Relaxed structures: BeCN2

Films of BeCN2 with (100) faces were cut to different thicknesses. Each has the bulk's composition, and bare surfaces. Indices refer to the conventional cell of the ordered crystal (I-4m2). The in-plane lattice was held at the bulk's, and all atoms relaxed.

BeCN2 (I-4m2), relaxed in r2SCAN+rVV10:
{"group": "I-4m2", "cell": {"a": 2.956, "c": 8.576}, "sites": [["Be", "2a", 0, 0, 0], ["C", "2d", 0, 0.5, 0.75], ["N", "4f", 0, 0.5, 0.6077]]}

The (100) surface of BeCN2 (I-4m2), 5.9 Å film, relaxed in HSE06:
16
Lattice="2.9778 0 0 0 8.5332 0 0 0 17.4415" pbc="T T F"
N 0 5.08 6.264
C 0 6.337 6.458
Be 1.489 4.458 6.66
N 0 7.481 6.712
C 1.489 2.166 7.917
N 1.489 3.381 7.901
Be 0 0.014 7.958
N 1.489 0.949 7.963
Be 1.489 4.281 9.483
N 0 5.216 9.479
C 0 6.433 9.524
N 0 7.647 9.541
N 1.489 3.215 10.73
Be 0 0.191 10.782
C 1.489 2.07 10.983
N 1.489 0.814 11.178

The (100) surface of BeCN2 (I-4m2), 5.9 Å film, relaxed in PBEsol:
16
Lattice="2.961 0 0 0 8.582 0 0 0 17.4415" pbc="T T F"
N 0 5.116 6.262
C 0 6.376 6.476
Be 1.481 4.486 6.657
N 0 7.53 6.741
C 1.481 2.173 7.925
N 1.481 3.397 7.885
Be 0 0.011 7.988
N 1.481 0.948 7.994
N 0 5.239 9.448
Be 1.481 4.302 9.453
C 0 6.464 9.516
N 0 7.688 9.557
N 1.481 3.239 10.7
Be 0 0.195 10.784
C 1.481 2.085 10.965
N 1.481 0.825 11.18

The (100) surface of BeCN2 (I-4m2), 5.9 Å film, relaxed in r2SCAN:
16
Lattice="2.9714 0 0 0 8.5742 0 0 0 17.4415" pbc="T T F"
N 0 5.11 6.272
C 0 6.368 6.469
Be 1.486 4.482 6.669
N 0 7.519 6.716
C 1.486 2.174 7.92
N 1.486 3.392 7.897
Be 0 0.011 7.962
N 1.486 0.954 7.974
Be 1.486 4.298 9.48
N 0 5.241 9.468
C 0 6.461 9.522
N 0 7.679 9.544
N 1.486 3.232 10.725
Be 0 0.195 10.773
C 1.486 2.081 10.973
N 1.486 0.823 11.17

The (100) surface of BeCN2 (I-4m2), 5.9 Å film, relaxed in r2SCAN+rVV10:
16
Lattice="2.9555 0 0 0 8.5734 0 0 0 17.4415" pbc="T T F"
N 0 5.113 6.272
C 0 6.37 6.474
Be 1.478 4.48 6.668
N 0 7.52 6.724
C 1.478 2.172 7.924
N 1.478 3.39 7.895
Be 0 0.01 7.971
N 1.478 0.953 7.985
Be 1.478 4.296 9.471
N 0 5.239 9.457
C 0 6.459 9.518
N 0 7.677 9.547
N 1.478 3.233 10.717
Be 0 0.193 10.773
C 1.478 2.083 10.968
N 1.478 0.826 11.169

The (100) surface of BeCN2 (I-4m2), 8.9 Å film, relaxed in HSE06:
24
Lattice="2.9778 0 0 0 8.5332 0 0 0 20.4026" pbc="T T F"
N 0 5.022 6.268
C 0 6.283 6.447
Be 1.489 4.415 6.681
N 0 7.429 6.692
N 1.489 0.928 7.874
C 1.489 2.14 7.911
Be 0 8.528 7.92
N 1.489 3.358 7.961
Be 1.489 4.328 9.444
N 0 5.26 9.397
C 0 6.48 9.456
N 0 7.694 9.503
C 1.489 2.214 10.946
N 1.489 3.427 10.9
Be 0 0.061 10.958
N 1.489 0.993 11.005
N 0 7.625 12.442
Be 1.489 4.262 12.482
N 0 5.195 12.529
C 0 6.407 12.492
Be 0 0.148 13.721
N 1.489 3.162 13.711
C 1.489 2.016 13.955
N 1.489 0.755 14.134

The (100) surface of BeCN2 (I-4m2), 8.9 Å film, relaxed in PBEsol:
24
Lattice="2.961 0 0 0 8.582 0 0 0 20.4026" pbc="T T F"
N 0 5.055 6.277
C 0 6.321 6.47
Be 1.481 4.442 6.692
N 0 7.477 6.722
N 1.481 0.927 7.904
C 1.481 2.149 7.927
Be 0 8.575 7.949
N 1.481 3.377 7.96
Be 1.481 4.353 9.431
N 0 5.287 9.385
C 0 6.516 9.462
N 0 7.739 9.522
C 1.481 2.225 10.941
N 1.481 3.448 10.88
Be 0 0.062 10.971
N 1.481 0.996 11.018
N 0 7.668 12.442
Be 1.481 4.284 12.454
N 0 5.218 12.498
C 0 6.44 12.475
Be 0 0.151 13.71
N 1.481 3.186 13.68
C 1.481 2.03 13.932
N 1.481 0.764 14.125

The (100) surface of BeCN2 (I-4m2), 8.9 Å film, relaxed in r2SCAN:
24
Lattice="2.9714 0 0 0 8.5742 0 0 0 20.4026" pbc="T T F"
N 0 5.051 6.28
C 0 6.313 6.46
Be 1.486 4.438 6.694
N 0 7.465 6.698
N 1.486 0.934 7.885
C 1.486 2.15 7.919
Be 0 8.567 7.926
N 1.486 3.372 7.966
Be 1.486 4.348 9.446
N 0 5.286 9.396
C 0 6.51 9.461
N 0 7.727 9.508
C 1.486 2.223 10.941
N 1.486 3.44 10.894
Be 0 0.061 10.957
N 1.486 0.999 11.006
N 0 7.659 12.437
Be 1.486 4.28 12.477
N 0 5.221 12.518
C 0 6.437 12.483
Be 0 0.151 13.708
N 1.486 3.178 13.704
C 1.486 2.026 13.943
N 1.486 0.763 14.123

The (100) surface of BeCN2 (I-4m2), 8.9 Å film, relaxed in r2SCAN+rVV10:
24
Lattice="2.9555 0 0 0 8.5734 0 0 0 20.4026" pbc="T T F"
N 0 5.052 6.287
C 0 6.314 6.47
Be 1.478 4.436 6.701
N 0 7.466 6.709
N 1.478 0.933 7.898
C 1.478 2.149 7.929
Be 0 8.565 7.937
N 1.478 3.371 7.971
Be 1.478 4.348 9.445
N 0 5.286 9.396
C 0 6.51 9.464
N 0 7.726 9.513
C 1.478 2.223 10.939
N 1.478 3.44 10.889
Be 0 0.061 10.958
N 1.478 0.999 11.007
N 0 7.658 12.432
Be 1.478 4.279 12.466
N 0 5.22 12.505
C 0 6.436 12.474
Be 0 0.149 13.701
N 1.478 3.179 13.693
C 1.478 2.028 13.933
N 1.478 0.765 14.116

The (100) surface of BeCN2 (I-4m2), 11.8 Å film, relaxed in HSE06:
32
Lattice="2.9778 0 0 0 8.5332 0 0 0 23.3636" pbc="T T F"
N 0 4.976 6.268
C 0 6.238 6.441
Be 1.489 4.374 6.687
N 0 7.384 6.682
N 1.489 0.895 7.844
C 1.489 2.106 7.907
Be 0 8.497 7.898
N 1.489 3.324 7.976
Be 1.489 4.32 9.439
N 0 5.245 9.375
C 0 6.467 9.443
N 0 7.679 9.494
Be 0 0.083 10.942
N 1.489 1.01 10.934
C 1.489 2.226 10.931
N 1.489 3.443 10.928
Be 1.489 4.349 12.422
N 0 5.276 12.43
C 0 6.492 12.432
N 0 7.71 12.435
Be 0 0.053 13.925
C 1.489 2.2 13.921
N 1.489 3.412 13.869
N 1.489 0.979 13.988
N 0 7.59 15.388
Be 1.489 4.23 15.465
N 0 5.162 15.52
C 0 6.373 15.457
Be 0 0.107 16.677
N 1.489 3.118 16.682
C 1.489 1.971 16.922
N 1.489 0.709 17.096

The (100) surface of BeCN2 (I-4m2), 11.8 Å film, relaxed in PBEsol:
32
Lattice="2.961 0 0 0 8.582 0 0 0 23.3636" pbc="T T F"
N 0 5.001 6.29
C 0 6.269 6.472
Be 1.481 4.396 6.714
N 0 7.426 6.715
N 1.481 0.891 7.873
C 1.481 2.112 7.934
Be 0 8.541 7.927
N 1.481 3.34 7.995
Be 1.481 4.347 9.442
N 0 5.275 9.376
C 0 6.505 9.455
N 0 7.727 9.516
N 1.481 1.019 10.944
C 1.481 2.245 10.935
N 1.481 3.472 10.927
Be 0 0.09 10.952
Be 1.481 4.381 12.412
N 0 5.31 12.42
C 0 6.536 12.429
N 0 7.763 12.437
N 1.481 3.436 13.848
Be 0 0.056 13.922
C 1.481 2.214 13.908
N 1.481 0.984 13.988
Be 1.481 4.25 15.437
C 0 6.403 15.43
N 0 7.631 15.369
N 0 5.182 15.491
N 1.481 3.135 16.649
Be 0 0.105 16.65
C 1.481 1.978 16.892
N 1.481 0.71 17.074

The (100) surface of BeCN2 (I-4m2), 11.8 Å film, relaxed in r2SCAN:
32
Lattice="2.9714 0 0 0 8.5742 0 0 0 23.3636" pbc="T T F"
N 0 4.999 6.286
C 0 6.263 6.457
Be 1.486 4.393 6.709
N 0 7.416 6.689
N 1.486 0.9 7.851
C 1.486 2.114 7.921
Be 0 8.534 7.901
N 1.486 3.335 7.993
Be 1.486 4.342 9.449
N 0 5.274 9.381
C 0 6.499 9.451
N 0 7.715 9.5
Be 0 0.087 10.939
N 1.486 1.021 10.932
C 1.486 2.241 10.934
N 1.486 3.462 10.935
Be 1.486 4.375 12.425
N 0 5.308 12.431
C 0 6.528 12.43
N 0 7.749 12.429
Be 0 0.055 13.915
C 1.486 2.212 13.913
N 1.486 3.428 13.864
N 1.486 0.987 13.983
C 0 6.401 15.443
N 0 7.622 15.371
Be 1.486 4.246 15.462
N 0 5.187 15.513
Be 0 0.106 16.655
N 1.486 3.129 16.675
C 1.486 1.976 16.906
N 1.486 0.712 17.077

The (100) surface of BeCN2 (I-4m2), 11.8 Å film, relaxed in r2SCAN+rVV10:
32
Lattice="2.9555 0 0 0 8.5734 0 0 0 23.3636" pbc="T T F"
N 0 5 6.298
C 0 6.263 6.474
Be 1.478 4.39 6.721
N 0 7.416 6.708
N 1.478 0.898 7.87
C 1.478 2.112 7.936
Be 0 8.532 7.92
N 1.478 3.333 8.003
N 0 5.274 9.384
Be 1.478 4.342 9.452
C 0 6.498 9.46
N 0 7.714 9.513
Be 0 0.089 10.946
N 1.478 1.022 10.939
C 1.478 2.242 10.936
N 1.478 3.463 10.934
Be 1.478 4.375 12.417
N 0 5.309 12.425
C 0 6.529 12.427
N 0 7.75 12.43
Be 0 0.055 13.912
C 1.478 2.211 13.904
N 1.478 3.427 13.851
N 1.478 0.987 13.98
Be 1.478 4.245 15.444
C 0 6.399 15.428
N 0 7.62 15.361
N 0 5.185 15.493
Be 0 0.103 16.643
N 1.478 3.129 16.656
C 1.478 1.976 16.89
N 1.478 0.713 17.066

The (100) surface of BeCN2 (I-4m2), 14.8 Å film, relaxed in HSE06:
40
Lattice="2.9778 0 0 0 8.5332 0 0 0 26.3246" pbc="T T F"
N 0 4.94 6.263
C 0 6.202 6.435
Be 1.489 4.34 6.685
N 0 7.349 6.673
N 1.489 0.864 7.829
C 1.489 2.075 7.901
Be 0 8.467 7.885
N 1.489 3.292 7.977
Be 1.489 4.297 9.434
N 0 5.221 9.364
C 0 6.442 9.434
N 0 7.654 9.487
Be 0 0.073 10.925
N 1.489 0.998 10.906
C 1.489 2.213 10.923
N 1.489 3.431 10.934
Be 1.489 4.365 12.407
N 0 5.286 12.399
C 0 6.504 12.419
N 0 7.72 12.434
Be 0 0.099 13.918
N 1.489 1.02 13.926
C 1.489 2.237 13.905
N 1.489 3.454 13.891
Be 1.489 4.339 15.4
N 0 5.264 15.419
C 0 6.48 15.402
N 0 7.697 15.391
N 1.489 3.387 16.838
Be 0 0.03 16.891
C 1.489 2.175 16.891
N 1.489 0.954 16.961
N 0 7.558 18.347
Be 1.489 4.2 18.439
C 0 6.341 18.423
N 0 5.131 18.496
Be 0 0.073 19.64
N 1.489 3.083 19.651
C 1.489 1.936 19.89
N 1.489 0.674 20.061

The (100) surface of BeCN2 (I-4m2), 14.8 Å film, relaxed in PBEsol:
40
Lattice="2.961 0 0 0 8.582 0 0 0 26.3246" pbc="T T F"
N 0 4.96 6.294
C 0 6.228 6.474
Be 1.481 4.357 6.721
N 0 7.386 6.715
N 1.481 0.856 7.865
C 1.481 2.077 7.937
Be 0 8.507 7.921
N 1.481 3.304 8.006
Be 1.481 4.321 9.446
N 0 5.247 9.372
C 0 6.477 9.455
N 0 7.699 9.516
Be 0 0.08 10.941
N 1.481 1.007 10.919
C 1.481 2.233 10.936
N 1.481 3.46 10.943
Be 1.481 4.401 12.405
N 0 5.325 12.396
C 0 6.552 12.424
N 0 7.778 12.444
Be 0 0.11 13.92
N 1.481 1.034 13.929
C 1.481 2.261 13.9
N 1.481 3.487 13.88
Be 1.481 4.371 15.383
N 0 5.298 15.405
C 0 6.524 15.389
N 0 7.751 15.381
N 1.481 3.408 16.808
Be 0 0.03 16.879
C 1.481 2.186 16.869
N 1.481 0.956 16.953
N 0 7.595 18.318
Be 1.481 4.216 18.403
C 0 6.367 18.388
N 0 5.147 18.46
Be 0 0.066 19.603
N 1.481 3.095 19.609
C 1.481 1.937 19.85
N 1.481 0.669 20.03

The (100) surface of BeCN2 (I-4m2), 14.8 Å film, relaxed in r2SCAN:
40
Lattice="2.9714 0 0 0 8.5742 0 0 0 26.3246" pbc="T T F"
N 0 4.96 6.286
C 0 6.224 6.456
Be 1.486 4.356 6.711
N 0 7.377 6.686
N 1.486 0.866 7.84
C 1.486 2.079 7.919
Be 0 8.501 7.893
N 1.486 3.3 7.998
Be 1.486 4.317 9.448
N 0 5.247 9.372
C 0 6.472 9.447
N 0 7.688 9.498
Be 0 0.077 10.926
N 1.486 1.009 10.906
C 1.486 2.228 10.93
N 1.486 3.45 10.946
Be 1.486 4.394 12.412
N 0 5.322 12.402
C 0 6.543 12.421
N 0 7.763 12.434
Be 0 0.107 13.913
N 1.486 1.035 13.923
C 1.486 2.256 13.903
N 1.486 3.476 13.891
Be 1.486 4.364 15.398
N 0 5.296 15.419
C 0 6.516 15.394
N 0 7.737 15.379
N 1.486 3.4 16.827
Be 0 0.03 16.877
C 1.486 2.185 16.878
N 1.486 0.96 16.952
N 0 7.587 18.326
Be 1.486 4.213 18.432
C 0 6.366 18.405
N 0 5.153 18.485
Be 0 0.069 19.614
N 1.486 3.09 19.639
C 1.486 1.937 19.869
N 1.486 0.673 20.039

The (100) surface of BeCN2 (I-4m2), 14.8 Å film, relaxed in r2SCAN+rVV10:
40
Lattice="2.9555 0 0 0 8.5734 0 0 0 26.3246" pbc="T T F"
N 0 4.958 6.305
C 0 6.222 6.478
Be 1.478 4.35 6.73
N 0 7.375 6.71
N 1.478 0.862 7.864
C 1.478 2.076 7.941
Be 0 8.497 7.916
N 1.478 3.297 8.017
N 0 5.246 9.382
Be 1.478 4.316 9.458
C 0 6.47 9.462
N 0 7.686 9.516
Be 0 0.079 10.938
N 1.478 1.011 10.916
C 1.478 2.231 10.939
N 1.478 3.451 10.953
Be 1.478 4.397 12.411
N 0 5.326 12.401
C 0 6.547 12.425
N 0 7.766 12.44
Be 0 0.11 13.914
N 1.478 1.039 13.923
C 1.478 2.26 13.9
N 1.478 3.48 13.884
Be 1.478 4.366 15.387
N 0 5.298 15.409
C 0 6.517 15.385
N 0 7.738 15.372
N 1.478 3.399 16.808
Be 0 0.03 16.867
N 1.478 0.959 16.943
C 1.478 2.184 16.862
N 0 7.584 18.308
Be 1.478 4.21 18.408
C 0 6.363 18.383
N 0 5.149 18.461
Be 0 0.064 19.594
N 1.478 3.088 19.614
C 1.478 1.935 19.847
N 1.478 0.671 20.02
